Cubic MnFeAs from first principles

The starting structure is a calculated one from the Open Quantum Materials Database.

We optimised the atoms and lattice with plane-wave PBEsol in our DFT code, keeping the symmetry. For comparison we relaxed it with the machine-learned potential PET-OMat-S.

Computing times, on virtual CPUs of a shared AMD EPYC server
Method | k-points | One run
PBEsol (our DFT code) | 12×12×12 | 24 s on 1 CPU
r2SCAN (our DFT code) | 12×12×12 | 31 s on 1 CPU
MS-PBEl (VASP) | 12×12×12 | not given
PET-OMat-S | n/a | under 1 s on 1 CPU
PBEsol+DMFT (w2dynamics) | 10×10×10 | not given
One run is the wall time to compute the 3-atom cell from scratch, at fixed geometry with those k-points, plus any analysis of its bands, orbitals and charges, which differs between methods. DMFT's k-points and times are for primitive cells, which can have fewer atoms, and one run covers its bands and all the iterations of its loop.

The formation energy's elemental references include antiferromagnetic fcc Mn. The density of states is a broadened average over interpolated bands, and can be 20% or more from the value at the Fermi level itself. Bulk MnFeAs was computed with parallel spins. At its relaxed geometry under PBEsol, one antiparallel start ends within 15 meV per magnetic atom, so the true order is left open.

The crystal is cubic (F-43m). Its primitive cell in fractional coordinates:
a, b, c = 3.833, 3.833, 3.833 Å; α, β, γ = 60°, 60°, 60°
Mn 0 0 0
Fe 0.75 0.75 0.75
As 0.5 0.5 0.5

Property | Method and value
Formation energy (eV/atom) | PBEsol gives −0.148, PET-OMat-S gives −0.151
Spin moment per atom (μB) | PBEsol gives 0.67
Volume per atom (Å³) | PBEsol gives 13.28, PET-OMat-S gives 13.63
Bulk modulus (GPa) | PBEsol gives 170, PET-OMat-S gives 175
Density of states at E_F (states/eV per atom) | PBEsol gives 0.88
Shear modulus (GPa) | PBEsol gives 73, PET-OMat-S gives 64
Debye temperature from elasticity (K) | PBEsol gives 432, PET-OMat-S gives 408
Highest phonon at Γ (cm⁻¹) | PBEsol gives 275, PET-OMat-S gives 281

It has no band gap in PBEsol, and the states at the Fermi level are mainly Fe d and Mn d. The hybrid HSE06 in our DFT code has no result, as its electronic state failed the program's own checks. The hybrid HISS in our DFT code has no result, as its electronic state failed the program's own checks. Dynamical mean-field theory (PBEsol+DMFT in w2dynamics; U = 6.6 eV and J = 0.82 eV on Fe d; U = 6 eV and J = 0.76 eV on Mn d; a static U of 2 eV on As p) describes the paramagnet at 600 K. Such results depend on U and J, and some true Mott insulators stay metals. The paramagnet is a bad metal, in which d electrons of Mn scatter too strongly to form quasiparticles, so it has no mass enhancement. It has unscreened d moments of up to 2.4 μB.

At 0 K, PBEsol finds no imaginary vibration at the zone centre, though r2SCAN in our DFT code finds almost no stiffness against one strain.